Relaxed structures: Zn3S2Te

In Zn3S2Te, one S atom in 12 (site 1 of 2) was replaced by P, As or Br. All runs used one cell of 36 atoms, in which the atoms and the lattice relaxed.

Zn3S2Te (Cc), relaxed in r2SCAN:
{"group": "Cc", "cell": {"a": 6.89, "b": 11.944, "c": 6.881, "beta": 109.35}, "sites": [["S", "4a", 0.0982, 0.0829, 0.3645], ["S", "4a", 0.0998, 0.2431, 0.8635], ["Te", "4a", 0.0982, 0.4141, 0.3656], ["Zn", "4a", 0.0003, 0.0814, 0.0005], ["Zn", "4a", 0.4554, 0.1008, 0.4679], ["Zn", "4a", 0.4639, 0.2645, 0.9979]]}

Zn3S2Te (Cc), relaxed in PBEsol:
{"group": "Cc", "cell": {"a": 6.841, "b": 11.865, "c": 6.83, "beta": 109.31}, "sites": [["S", "4a", 0.098, 0.083, 0.3646], ["S", "4a", 0.1, 0.2428, 0.8633], ["Te", "4a", 0.0982, 0.4145, 0.3658], ["Zn", "4a", 0.0007, 0.0811, 0.0008], ["Zn", "4a", 0.4552, 0.1014, 0.4675], ["Zn", "4a", 0.4637, 0.2645, 0.9979]]}

Zn3S2Te (Cc), relaxed in r2SCAN+rVV10:
{"group": "Cc", "cell": {"a": 6.86, "b": 11.891, "c": 6.851, "beta": 109.36}, "sites": [["S", "4a", 0.0981, 0.0829, 0.3645], ["S", "4a", 0.0999, 0.2429, 0.8634], ["Te", "4a", 0.0982, 0.4141, 0.3658], ["Zn", "4a", 0.0006, 0.0812, 0.0008], ["Zn", "4a", 0.4554, 0.101, 0.4675], ["Zn", "4a", 0.4636, 0.2647, 0.998]]}

P substituting for S (site 1 of 2) in Zn3S2Te (Cc), 1 in 12, spin-polarized, relaxed in r2SCAN:
36
Lattice="1.1946 -5.9898 6.4776 1.1875 5.986 6.4753 -9.1521 0.0042 6.4447" pbc="T T T"
Zn -1.134 -0.963 3.237
S -2.131 0.993 4.104
Zn 1.183 -5.01 6.483
Zn -2.017 -2.819 6.471
Zn -2.258 0.979 6.459
Zn -5.466 -1.212 6.663
S 0.174 -3.069 7.337
S -3.242 -0.992 7.334
Te -6.689 1.024 7.328
Te 0.212 1.032 7.338
S -3.255 2.923 7.34
S 0.211 4.993 7.357
Zn -6.571 -3.167 9.718
Zn 0.377 -3.2 9.716
Zn -3.373 -0.982 9.697
Zn -3.156 2.826 9.715
Zn -3.149 -4.785 9.912
Zn 0.299 1.212 9.939
Zn -6.599 1.211 9.958
Te -7.812 -1.035 10.544
S -4.372 -2.916 10.589
Te -0.906 -1.039 10.555
S -4.349 0.978 10.562
P -7.832 3.052 10.553
S -0.948 3.077 10.576
Te -4.398 4.971 10.554
Zn -4.514 0.978 12.921
Zn -7.677 3.185 12.884
Zn -4.275 -2.81 12.966
Zn -7.725 -1.203 13.14
Zn -0.809 -1.206 13.148
S -5.497 -0.976 13.8
Te -2.046 1.021 13.801
S -5.496 2.912 13.831
Zn -5.72 -0.992 16.186
S -6.629 1.02 17.043

P substituting for S (site 1 of 2) in Zn3S2Te (Cc), 1 in 12, spin-polarized, relaxed in PBEsol:
36
Lattice="1.1722 -5.9417 6.4277 1.1661 5.9422 6.4293 -9.1054 0.0056 6.4193" pbc="T T T"
Zn -1.134 -0.949 3.222
S -2.126 0.989 4.084
Zn 1.16 -4.975 6.432
Zn -2.012 -2.798 6.431
Zn -2.256 0.968 6.423
Zn -5.448 -1.211 6.627
S 0.159 -3.05 7.291
S -3.235 -0.988 7.287
Te -6.657 1.005 7.287
Te 0.198 1.019 7.291
S -3.25 2.897 7.296
S 0.19 4.958 7.316
Zn -3.373 -0.971 9.633
Zn 0.351 -3.174 9.656
Zn -6.554 -3.135 9.661
Zn -3.149 2.81 9.652
Zn -3.154 -4.742 9.852
Zn -6.568 1.233 9.893
Zn 0.276 1.207 9.874
S -4.37 -2.887 10.521
Te -7.777 -1.008 10.486
Te -0.922 -1.027 10.482
S -4.336 0.977 10.492
P -7.804 3.044 10.507
S -0.961 3.06 10.509
Te -4.389 4.937 10.485
Zn -4.519 0.977 12.832
Zn -7.672 3.168 12.815
Zn -4.275 -2.792 12.88
Zn -7.702 -1.198 13.068
Zn -0.837 -1.198 13.06
S -5.483 -0.966 13.708
Te -2.065 1.014 13.707
S -5.499 2.889 13.746
Zn -5.713 -0.982 16.069
S -6.617 1.015 16.937

P substituting for S (site 1 of 2) in Zn3S2Te (Cc), 1 in 12, spin-polarized, relaxed in r2SCAN+rVV10:
36
Lattice="1.1862 -5.9609 6.4486 1.1786 5.9559 6.4453 -9.1191 0.0041 6.4215" pbc="T T T"
Zn -1.131 -0.956 3.224
S -2.126 0.988 4.087
Zn -2.01 -2.804 6.443
Zn -2.253 0.972 6.431
Zn 1.174 -4.988 6.453
Zn -5.45 -1.209 6.637
S 0.167 -3.057 7.306
S -3.233 -0.989 7.302
Te -6.665 1.017 7.298
Te 0.207 1.025 7.307
S -3.248 2.905 7.309
S 0.206 4.967 7.326
Zn -6.549 -3.153 9.679
Zn 0.37 -3.188 9.674
Zn -3.366 -0.978 9.652
Zn -3.146 2.811 9.672
Zn -3.144 -4.76 9.872
Zn -6.573 1.212 9.915
Zn 0.29 1.205 9.898
S -4.362 -2.899 10.546
Te -7.785 -1.028 10.503
Te -0.91 -1.036 10.509
S -4.336 0.973 10.516
P -7.808 3.039 10.513
S -0.952 3.063 10.53
Te -4.387 4.946 10.507
Zn -7.657 3.17 12.832
Zn -4.263 -2.795 12.911
Zn -4.505 0.973 12.862
Zn -7.702 -1.2 13.09
Zn -0.814 -1.205 13.092
S -5.481 -0.971 13.741
Te -2.047 1.014 13.739
S -5.485 2.895 13.774
Zn -5.707 -0.988 16.112
S -6.612 1.013 16.971

As substituting for S (site 1 of 2) in Zn3S2Te (Cc), 1 in 12, spin-polarized, relaxed in r2SCAN:
36
Lattice="1.2027 -6.0082 6.5056 1.1949 6.0034 6.5025 -9.1431 0.0044 6.4597" pbc="T T T"
Zn -1.141 -0.969 3.256
S -2.143 0.985 4.123
Zn 1.194 -5.025 6.513
Zn -2.025 -2.83 6.482
Zn -2.249 0.987 6.485
Zn -5.454 -1.204 6.679
S 0.17 -3.076 7.343
Te -6.676 1.037 7.346
S -3.228 -0.992 7.36
Te 0.221 1.042 7.373
S -3.245 2.932 7.366
S 0.219 5.019 7.405
Zn 0.318 -3.226 9.7
Zn -3.347 -0.996 9.729
Zn -3.148 2.827 9.739
Zn -6.545 -3.17 9.761
Zn -3.151 -4.811 9.944
Zn -6.56 1.132 9.967
Zn 0.302 1.214 9.971
S -4.348 -2.926 10.632
Te -7.812 -1.062 10.588
Te -0.883 -1.049 10.608
S -4.318 0.968 10.599
As -7.819 3.065 10.599
S -0.947 3.081 10.615
Te -4.392 4.969 10.592
Zn -4.253 -2.813 13.011
Zn -4.487 0.985 12.96
Zn -7.628 3.209 13.015
Zn -7.712 -1.198 13.18
Zn -0.791 -1.213 13.203
S -5.478 -0.968 13.835
Te -2.026 1.021 13.858
S -5.448 2.922 13.902
Zn -5.689 -0.916 16.21
S -6.615 1.045 17.11

As substituting for S (site 1 of 2) in Zn3S2Te (Cc), 1 in 12, spin-polarized, relaxed in PBEsol:
36
Lattice="1.1864 -5.9543 6.4605 1.1782 5.9493 6.4573 -9.1014 0.0046 6.4304" pbc="T T T"
Zn -1.139 -0.953 3.242
S -2.139 0.98 4.105
Zn -2.017 -2.806 6.443
Zn -2.247 0.972 6.449
Zn 1.175 -4.986 6.466
Zn -5.435 -1.206 6.64
S 0.158 -3.055 7.302
S -3.223 -0.989 7.315
Te -6.65 1.015 7.297
Te 0.206 1.02 7.331
S -3.241 2.9 7.322
S 0.2 4.974 7.365
Zn 0.3 -3.196 9.651
Zn -6.526 -3.14 9.704
Zn -3.342 -0.986 9.664
Zn -3.136 2.807 9.676
Zn -3.148 -4.761 9.886
Zn -6.518 1.151 9.894
Zn 0.289 1.204 9.91
Te -7.779 -1.033 10.528
Te -0.899 -1.035 10.542
S -4.301 0.965 10.531
As -7.795 3.046 10.548
S -0.953 3.057 10.549
Te -4.379 4.928 10.523
S -4.344 -2.895 10.567
Zn -4.248 -2.794 12.927
Zn -4.486 0.981 12.873
Zn -7.629 3.18 12.94
Zn -7.687 -1.197 13.107
Zn -0.808 -1.208 13.12
S -5.463 -0.961 13.741
Te -2.04 1.009 13.769
S -5.452 2.892 13.818
Zn -5.667 -0.915 16.091
S -6.599 1.03 17.005

As substituting for S (site 1 of 2) in Zn3S2Te (Cc), 1 in 12, spin-polarized, relaxed in r2SCAN+rVV10:
36
Lattice="1.1971 -5.981 6.4748 1.1898 5.976 6.4714 -9.1028 0.0038 6.4291" pbc="T T T"
Zn -1.137 -0.964 3.24
S -2.134 0.98 4.104
Zn -2.016 -2.814 6.449
Zn 1.187 -5.003 6.481
Zn -2.24 0.981 6.453
Zn -5.432 -1.199 6.648
S 0.167 -3.064 7.308
S -3.214 -0.987 7.324
Te -6.647 1.033 7.311
Te 0.22 1.038 7.337
S -3.232 2.917 7.331
S 0.219 4.996 7.37
Zn -6.513 -3.159 9.716
Zn 0.315 -3.217 9.653
Zn -3.331 -0.992 9.68
Zn -3.134 2.813 9.691
Zn -3.14 -4.789 9.899
Zn -6.529 1.127 9.922
Zn 0.3 1.21 9.926
Te -7.779 -1.059 10.538
S -4.297 0.962 10.548
As -7.786 3.051 10.548
Te -4.374 4.946 10.539
S -4.329 -2.91 10.584
Te -0.878 -1.046 10.557
S -0.945 3.069 10.564
Zn -4.468 0.98 12.895
Zn -4.233 -2.798 12.951
Zn -7.592 3.196 12.955
Zn -7.679 -1.195 13.121
Zn -0.787 -1.21 13.142
S -5.454 -0.963 13.768
Te -2.016 1.015 13.791
S -5.423 2.906 13.838
Zn -5.664 -0.911 16.13
S -6.585 1.04 17.029

Br substituting for S (site 1 of 2) in Zn3S2Te (Cc), 1 in 12, relaxed in r2SCAN:
36
Lattice="1.1954 -6.0106 6.5574 1.2127 6.0148 6.5582 -9.2378 -0.0128 6.5233" pbc="T T T"
Zn -1.176 -0.979 3.287
S -2.174 0.973 4.175
Zn -2.066 -2.827 6.507
Zn 1.181 -5.035 6.558
Zn -2.3 0.984 6.557
Zn -5.51 -1.192 6.757
S 0.156 -3.071 7.368
S -3.272 -0.999 7.432
Te -6.758 1.048 7.376
Te 0.196 1.041 7.439
S -3.283 2.93 7.432
S 0.198 5.041 7.477
Zn 0.039 -3.218 9.689
Zn -3.387 -1 9.814
Zn -3.147 2.812 9.8
Zn -6.601 -3.191 9.869
Zn -6.529 0.956 9.936
Zn -3.211 -4.831 10.035
Zn 0.298 1.196 10.036
S -4.4 -2.929 10.726
Te -7.925 -1.083 10.7
Te -0.924 -1.04 10.726
S -4.366 0.981 10.708
Br -7.89 3.073 10.703
S -0.95 3.074 10.693
Te -4.388 4.946 10.705
Zn -4.278 -2.821 13.099
Zn -4.53 0.981 13.084
Zn -7.801 -1.196 13.303
Zn -0.845 -1.209 13.329
Zn -7.714 3.199 13.421
S -5.549 -0.988 13.943
Te -2.06 1.04 13.986
S -5.486 2.926 14.044
Zn -5.567 -0.769 16.266
S -6.697 1.012 17.256

Br substituting for S (site 1 of 2) in Zn3S2Te (Cc), 1 in 12, relaxed in PBEsol:
36
Lattice="1.1944 -5.9683 6.51 1.2094 5.9722 6.511 -9.1603 -0.0109 6.4652" pbc="T T T"
Zn -1.163 -0.97 3.258
S -2.15 0.967 4.142
Zn 1.18 -5.002 6.507
Zn -2.044 -2.808 6.455
Zn -2.275 0.977 6.502
Zn -5.46 -1.187 6.704
S 0.159 -3.053 7.309
Te -6.699 1.039 7.312
S -3.237 -0.992 7.373
Te 0.201 1.028 7.382
S -3.253 2.907 7.374
S 0.205 5.004 7.42
Zn 0.06 -3.191 9.619
Zn -3.351 -0.987 9.734
Zn -3.115 2.793 9.723
Zn -6.537 -3.168 9.792
Zn -6.478 0.968 9.864
Zn -3.172 -4.789 9.96
Zn 0.308 1.196 9.962
S -4.355 -2.902 10.644
Te -7.856 -1.075 10.612
Te -0.906 -1.025 10.645
S -4.321 0.977 10.624
Br -7.825 3.055 10.622
S -0.936 3.056 10.611
Te -4.343 4.917 10.622
Zn -4.231 -2.799 12.999
Zn -4.482 0.973 12.98
Zn -7.726 -1.193 13.198
Zn -0.821 -1.205 13.231
Zn -7.635 3.175 13.302
S -5.492 -0.982 13.832
Te -2.029 1.028 13.881
S -5.425 2.902 13.941
Zn -5.513 -0.772 16.142
S -6.628 1.009 17.121

Br substituting for S (site 1 of 2) in Zn3S2Te (Cc), 1 in 12, relaxed in r2SCAN+rVV10:
36
Lattice="1.1896 -5.9724 6.5183 1.2083 5.9878 6.5292 -9.1909 -0.0084 6.4881" pbc="T T T"
Zn -1.171 -0.969 3.267
S -2.161 0.969 4.157
Zn 1.172 -5.001 6.517
Zn -2.057 -2.801 6.465
Zn -2.285 0.985 6.522
Zn -5.484 -1.182 6.725
S 0.15 -3.048 7.322
Te -6.726 1.05 7.335
S -3.254 -0.985 7.392
Te 0.199 1.047 7.396
S -3.267 2.92 7.397
S 0.198 5.022 7.441
Zn 0.058 -3.2 9.635
Zn -6.563 -3.172 9.823
Zn -3.367 -0.984 9.758
Zn -3.132 2.798 9.75
Zn -6.503 0.966 9.887
Zn -3.193 -4.796 9.982
Zn 0.296 1.198 9.983
Te -7.887 -1.073 10.641
S -0.948 3.065 10.633
S -4.375 -2.902 10.671
Te -0.916 -1.03 10.665
S -4.345 0.982 10.653
Br -7.852 3.065 10.652
Te -4.365 4.924 10.654
Zn -4.254 -2.79 13.031
Zn -4.508 0.988 13.015
Zn -7.763 -1.18 13.233
Zn -0.839 -1.191 13.258
Zn -7.663 3.201 13.344
S -5.522 -0.972 13.868
Te -2.048 1.046 13.914
S -5.452 2.918 13.984
Zn -5.538 -0.756 16.181
S -6.664 1.017 17.166
